Relaxed structures: MnAu2

In MnAu2, every Mn atom was replaced by Al, Sc or Hf. Each began in the structure of MnAu2, and the atoms and the lattice relaxed within its symmetry.

MnAu2 (I4/mmm), spin-polarized, relaxed in revPBE (SIESTA):
{"group": "I4/mmm", "cell": {"a": 3.386, "c": 9.129}, "sites": [["Au", "4e", 0, 0, 0.341], ["Mn", "2a", 0, 0, 0]]}

AlAu2 (I4/mmm), relaxed in PBE (VASP):
{"group": "I4/mmm", "cell": {"a": 3.366, "c": 8.905}, "sites": [["Al", "2a", 0, 0, 0], ["Au", "4e", 0, 0, 0.3441]]}

AlAu2 (I4/mmm), relaxed in revPBE (SIESTA):
{"group": "I4/mmm", "cell": {"a": 3.37, "c": 9.063}, "sites": [["Al", "2a", 0, 0, 0], ["Au", "4e", 0, 0, 0.3441]]}

ScAu2 (I4/mmm), relaxed in revPBE (SIESTA):
{"group": "I4/mmm", "cell": {"a": 3.553, "c": 8.989}, "sites": [["Au", "4e", 0, 0, 0.3376], ["Sc", "2a", 0, 0, 0]]}

HfAu2 (I4/mmm), relaxed in revPBE (SIESTA):
{"group": "I4/mmm", "cell": {"a": 3.568, "c": 8.937}, "sites": [["Au", "4e", 0, 0, 0.333], ["Hf", "2a", 0, 0, 0]]}

AlAu2 (I4/mmm), held on the lattice of MnAu2, relaxed in PBEsol (Quantum ESPRESSO):
{"group": "I4/mmm", "cell": {"a": 3.333, "c": 8.629}, "sites": [["Al", "2a", 0, 0, 0], ["Au", "4e", 0, 0, 0.3421]]}

AlAu2 (I4/mmm), held on the lattice of MnAu2, relaxed in PBE (VASP):
{"group": "I4/mmm", "cell": {"a": 3.395, "c": 8.789}, "sites": [["Al", "2a", 0, 0, 0], ["Au", "4e", 0, 0, 0.3429]]}

AlAu2 (I4/mmm), held on the lattice of MnAu2, relaxed in r2SCAN (VASP):
{"group": "I4/mmm", "cell": {"a": 3.388, "c": 8.758}, "sites": [["Al", "2a", 0, 0, 0], ["Au", "4e", 0, 0, 0.343]]}

AlAu2 (I4/mmm), held on the lattice of MnAu2, relaxed in revPBE (SIESTA):
{"group": "I4/mmm", "cell": {"a": 3.388, "c": 9.121}, "sites": [["Al", "2a", 0, 0, 0], ["Au", "4e", 0, 0, 0.3442]]}
